Relaxed structures: NaCuHgSnSSe3

In NaCuHgSnSSe3, every Sn atom was replaced by Si, Ge or Hf. Each began in the structure of NaCuHgSnSSe3, and the atoms and the lattice relaxed within its symmetry.

NaCuHgSnSSe3 (P1), relaxed in PBEsol0:
8
Lattice="4.1562 -4.2183 -0.0618 4.1094 4.173 0.0305 -4.1053 0.0927 5.9316" pbc="T T T"
Na 4.102 2.265 0.025
Se 4.259 -0.195 1.292
S -0.065 0.265 1.484
Hg 2.113 -0.005 2.845
Sn 2.1 4.203 2.916
Se 1.898 -2.184 4.344
Se 2.254 2.156 4.392
Cu 0.019 -2.127 5.888

NaCuHgSiSSe3 (P1), relaxed in PBEsol:
8
Lattice="4.0686 -4.1193 -0.0819 4.0215 4.0735 0.0669 -4.0076 0.1321 5.6986" pbc="T T T"
Na 3.931 2.281 0.051
Se 4.376 -0.174 1.257
S -0.183 0.304 1.544
Hg 2.167 -0.019 2.776
Si 2.091 4.112 2.806
Se 1.822 -2.315 4.098
Se 2.183 2.274 4.184
Cu -0.019 -2.031 5.649

NaCuHgSiSSe3 (P1), relaxed in PBEsol0:
8
Lattice="4.0135 -4.0672 -0.0726 3.9743 4.0291 0.0656 -3.9511 0.1187 5.7879" pbc="T T T"
Na 3.9 2.241 0.042
Se 4.309 -0.154 1.337
S -0.187 0.269 1.573
Hg 2.109 -0.011 2.829
Si 2.066 4.063 2.85
Se 1.834 -2.286 4.144
Se 2.159 2.252 4.222
Cu -0.004 -2.012 5.743

NaCuHgSiSSe3 (P1), relaxed in HSE06:
8
Lattice="4.0745 -4.1154 -0.0578 4.0385 4.0807 0.0552 -4.01 0.0995 5.8513" pbc="T T T"
Na 3.971 2.236 0.032
Se 4.381 -0.162 1.376
S -0.21 0.248 1.584
Si 6.177 0 2.802
Hg 2.142 -0.003 2.882
Se 1.87 -2.32 4.188
Se 2.199 2.302 4.256
Cu -0.002 -2.067 5.817

NaCuHgGeSSe3 (P1), relaxed in PBEsol:
8
Lattice="4.1247 -4.1952 -0.0753 4.0701 4.1418 0.0552 -4.0631 0.1244 5.7186" pbc="T T T"
Na 4.002 2.297 0.062
Se 4.365 -0.195 1.224
S -0.127 0.311 1.497
Hg 2.172 -0.022 2.757
Ge 2.107 4.178 2.823
Se 1.847 -2.283 4.153
Se 2.213 2.24 4.229
Cu -0.019 -2.081 5.669

NaCuHgGeSSe3 (P1), relaxed in PBEsol0:
8
Lattice="4.0604 -4.1229 -0.0676 4.0172 4.0809 0.0545 -3.9999 0.1103 5.8184" pbc="T T T"
Na 3.966 2.255 0.041
Se 4.295 -0.166 1.313
S -0.144 0.271 1.537
Hg 2.109 -0.013 2.821
Ge 2.076 4.11 2.868
Se 1.857 -2.257 4.203
Se 2.188 2.22 4.27
Cu 0.003 -2.052 5.776

NaCuHgGeSSe3 (P1), relaxed in HSE06:
8
Lattice="4.1186 -4.1735 -0.0545 4.0806 4.1367 0.0455 -4.0573 0.0926 5.8891" pbc="T T T"
Na 4.037 2.255 0.031
Se 4.36 -0.173 1.353
S -0.162 0.251 1.546
Hg 2.132 -0.003 2.872
Ge 2.111 4.168 2.886
Se 1.892 -2.288 4.253
Se 2.231 2.268 4.312
Cu 0.009 -2.105 5.858

NaCuHgHfSSe3 (P1), relaxed in PBEsol:
8
Lattice="4.2064 -4.2471 -0.0884 4.1407 4.1833 0.0516 -4.1499 0.1358 5.8669" pbc="T T T"
Cu 4.149 -2.245 -0.041
Se 4.312 -0.222 1.259
S -0.065 0.307 1.508
Hg 2.177 -0.01 2.831
Hf 6.319 -0.001 2.79
Se 1.857 -2.224 4.286
Se 2.303 2.204 4.334
Na -0.025 2.437 5.879

NaCuHgHfSSe3 (P1), relaxed in PBEsol0:
8
Lattice="4.1765 -4.2181 -0.0756 4.1187 4.1623 0.0423 -4.1214 0.1151 5.9396" pbc="T T T"
Cu 4.132 -2.224 -0.04
Se 4.272 -0.208 1.321
S -0.064 0.272 1.523
Hf 6.284 -0.003 2.831
Hg 2.142 0.001 2.874
Se 1.875 -2.2 4.322
Se 2.28 2.185 4.371
Na -0.013 2.379 5.945

NaCuHgHfSSe3 (P1), relaxed in HSE06:
8
Lattice="4.2263 -4.265 -0.063 4.1737 4.2143 0.0344 -4.1699 0.0981 6.0217" pbc="T T T"
Cu 4.186 -2.255 -0.03
Se 4.333 -0.208 1.364
S -0.08 0.255 1.538
Hg 2.163 0.007 2.924
Hf 6.367 -0.002 2.871
Se 1.911 -2.232 4.378
Se 2.31 2.227 4.422
Na -0.006 2.366 6.021

NaCuHgGeSSe3 (P1), held on the lattice of NaCuHgSnSSe3, relaxed in r2SCAN:
8
Lattice="4.2405 -4.2979 -0.0585 4.1916 4.2507 0.0259 -4.1891 0.0898 5.8928" pbc="T T T"
Cu 4.184 -2.282 -0.038
Na 4.166 2.278 0.02
Se 4.477 -0.235 1.335
S -0.201 0.281 1.515
Ge 6.4 0 2.794
Hg 2.194 0.006 2.891
Se 1.903 -2.357 4.253
Se 2.319 2.361 4.303

NaCuHgGeSSe3 (P1), held on the lattice of NaCuHgSnSSe3, relaxed in PBEsol:
8
Lattice="4.2184 -4.2932 -0.0677 4.1578 4.2343 0.0311 -4.1645 0.1059 5.8383" pbc="T T T"
Na 4.139 2.283 0.036
Se 4.43 -0.252 1.304
S -0.178 0.307 1.498
Hg 2.156 0 2.828
Ge 6.355 -0.011 2.78
Se 1.879 -2.332 4.219
Se 2.315 2.321 4.274
Cu 0.004 -2.164 5.794

NaCuHgGeSSe3 (P1), held on the lattice of NaCuHgSnSSe3, relaxed in PBEsol0:
8
Lattice="4.1567 -4.2188 -0.0616 4.1099 4.1734 0.0305 -4.1057 0.0926 5.931" pbc="T T T"
Cu 4.117 -2.226 -0.035
Na 4.094 2.251 0.016
Se 4.375 -0.208 1.381
S -0.186 0.266 1.554
Ge 6.269 -0.007 2.827
Hg 2.117 0.004 2.888
Se 1.887 -2.309 4.254
Se 2.272 2.298 4.305

NaCuHgGeSSe3 (P1), held on the lattice of NaCuHgSnSSe3, relaxed in HSE06:
8
Lattice="4.209 -4.2659 -0.0524 4.1692 4.2276 0.0258 -4.1577 0.0795 6.0116" pbc="T T T"
Cu 4.164 -2.254 -0.022
Se 4.442 -0.202 1.413
S -0.2 0.251 1.574
Hg 2.158 0.005 2.949
Ge 6.358 -0.002 2.86
Se 1.919 -2.346 4.31
Se 2.301 2.34 4.355
Na -0.007 2.348 6.019
